Tetragonal MgInAlSe4 from first principles

The starting structure is a calculated one from the Alexandria database (agm005056342).

How was it computed?
Our DFT code relaxed the cell in r2SCAN, with our DFT code's soft PAW datasets, plane waves to 500 eV, Gaussian smearing of 0.02 eV. That geometry also served for the hybrid HSE06 (VASP). A copy was also relaxed with PBEsol (our DFT code) and the machine-learned potential PET-MAD-S 1.6.

Computing times, on virtual CPUs of a shared AMD EPYC server
Method | k-points | One run
r2SCAN (our DFT code) | 6×6×6 | 69 s on 1 CPU
PBEsol (our DFT code) | 6×6×6 | 51 s on 1 CPU
r2SCAN+D3(BJ) (our DFT code) | 6×6×6 | 1.8 min on 1 CPU
MVS (VASP) | 6×6×6 | not given
HSE06 (VASP) | 4×4×4 | not given
DD-RSH-CAM (our DFT code) | 4×4×4 | 83 s on 2 CPUs
HSE06+BSE (VASP) | 6×6×6 | not given
PET-MAD-S 1.6 | n/a | under 1 s on 1 CPU
One run is the wall time to compute the 7-atom cell from scratch, at fixed geometry with those k-points, plus any analysis of its bands, orbitals and charges, which differs between methods. One run of DD-RSH-CAM (our DFT code) leaves out the run for its permittivity. The time of a method with +BSE in its name includes its semilocal bands and screening, but not the run whose gap it borrows.

Where are the atoms?
The crystal is tetragonal, I-4 (No. 82), with a = 5.929 Å, c = 10.944 Å. Its sites are Mg 2a (0, 0, 0); Al 2d (1/2, 0, 1/4); Se 8g (0.255, 0.248, 0.3605); In 2b (0, 0, 1/2). Mg has 4 Se at 2.58 Å; Al has 4 Se at 2.40 Å; In has 4 Se at 2.60 Å.

What is known of its stability?
At 0 K, r2SCAN finds no imaginary vibration at the zone centre.

What does the calculation predict?
Band gap (eV): r2SCAN gives 2.37, HSE06 gives 2.83, PBEsol gives 1.83
Formation energy (eV/atom): r2SCAN gives −1.052, PBEsol gives −0.832, PET-MAD-S 1.6 gives −1.052
Volume per atom (Å³): r2SCAN gives 27.48, PBEsol gives 26.71, PET-MAD-S 1.6 gives 27.41
Mean static permittivity: r2SCAN gives 8.2, PBEsol gives 9.2
Bulk modulus (GPa): PBEsol gives 31, PET-MAD-S 1.6 gives 34
Harmonic-mean electron mass (m_e): r2SCAN gives 0.234, PBEsol gives 0.192
Mean electronic permittivity: r2SCAN gives 5.32, PBEsol gives 6.24
Shear modulus (GPa): PBEsol gives 16, PET-MAD-S 1.6 gives 18

In r2SCAN the valence edge is mainly Se p. Excitons were added by the Bethe-Salpeter equation (HSE06+BSE, in VASP), on r2SCAN bands moved rigidly to the gap of HSE06. The equation's k-mesh and limited bands can put its refractive index 5% off, or 10% near the absorption edge. HSE06's gap is often 1 to 3 eV too narrow in a wide-gap crystal, and about 1 eV in a thin film, which puts the excitons too low by as much, and an index up to 15% too high. In HSE06+BSE, the mean refractive index at 589 nm is 2.72.